Ga3SnCN3 (Pm)

Ga3SnCN3 was built from Ga3SiCN3 (Pm) by replacing Si by Sn.

Method
r2SCAN: meta-GGA DFT (our DFT code), gave the structure
HSE06: hybrid DFT (our DFT code), at the r2SCAN geometry
PBEsol: plane-wave DFT (our DFT code), relaxed for itself

Computing times, on virtual CPUs of a shared AMD EPYC server
Method | k-points | One run
r2SCAN (our DFT code) | 5×8×5 | 53 s on 1 CPU
PBEsol (our DFT code) | 5×8×5 | 32 s on 1 CPU
r2SCAN+D3(BJ)-ATM (our DFT code) | 5×8×5 | 36 s on 1 CPU
mBEEF (VASP) | 5×8×5 | not given
DD-r2SCANH (VASP) | 3×4×3 | not given
HSE06 (our DFT code) | 3×5×3 | 46 s on 1 CPU
RPA@r2SCAN (VASP) | n/a | not given
One run is the wall time to compute the 8-atom cell from scratch, at fixed geometry with those k-points, plus any analysis of its bands, orbitals and charges, which differs between methods. One run of DD-r2SCANH (VASP) leaves out the run for its permittivity. Semilocal runs correct the energies, forces and stresses of HSE06 (our DFT code) for a coarse k-mesh, and a single run's time leaves them out. The RPA's time for a cell covers about twenty starts of its program, on the primitive cell and several k-meshes, which count as one run.

The formation energy's elemental references include diamond-cubic C. The HSE06 k-mesh is coarse, which can put its gap about 0.05 eV off.

Structure
{"space_group": "Pm (No. 6)", "abc_angstrom": [5.35, 3.307, 5.69], "angles": [90, 90.28, 90], "sites": [["C", "1a", 0.1353, 0, 0.6834], ["N", "1a", 0.629, 0, 0.0084], ["N", "1b", 0.6116, 0.5, 0.4988], ["N", "1b", 0.1292, 0.5, 0.1571], ["Sn", "1b", 0.0048, 0.5, 0.5039], ["Ga", "1a", 0.0017, 0, 0.0014], ["Ga", "1a", 0.5022, 0, 0.6749], ["Ga", "1b", 0.5011, 0.5, 0.1633]]}

Properties
Method | Band gap (eV) | Formation energy (eV/atom) | Volume per atom (Å³) | Bulk modulus (GPa)
r2SCAN | 1.07 | −0.211 | 12.58 | n/a
HSE06 | 1.77 | n/a | n/a | n/a
PBEsol | 0.72 | −0.156 | 12.56 | 167

In r2SCAN the gap is direct; the valence edge is mainly C p and N p; the conduction edge is mainly Ga s and N s.

Stability
At 0 K, r2SCAN finds no imaginary vibration at the zone centre. The RPA's numerical error is about 5 meV per atom in a crystal with a clear gap and 15 in one without, or at times three times that, so it doesn't resolve smaller differences. In RPA@r2SCAN (VASP), at the r2SCAN geometry, this crystal's formation energy from the elements is −0.219 eV/atom.